Relaxed structures: HfSiO4

In HfSiO4, a fraction x of the Hf atoms was replaced by Ge. Every composition used one cell of 12 atoms with 2 of these sites, and the atoms and the lattice relaxed.

GeSiO4 (I41/amd), unstable to distortion according to a learned potential, relaxed in PBE:
{"group": "I4_1/amd", "origin": 2, "cell": {"a": 6.046, "c": 6.263}, "sites": [["Ge", "4b", 0, 0.25, 0.375], ["O", "16h", 0, 0.0497, 0.6971], ["Si", "4a", 0, 0.25, 0.875]]}
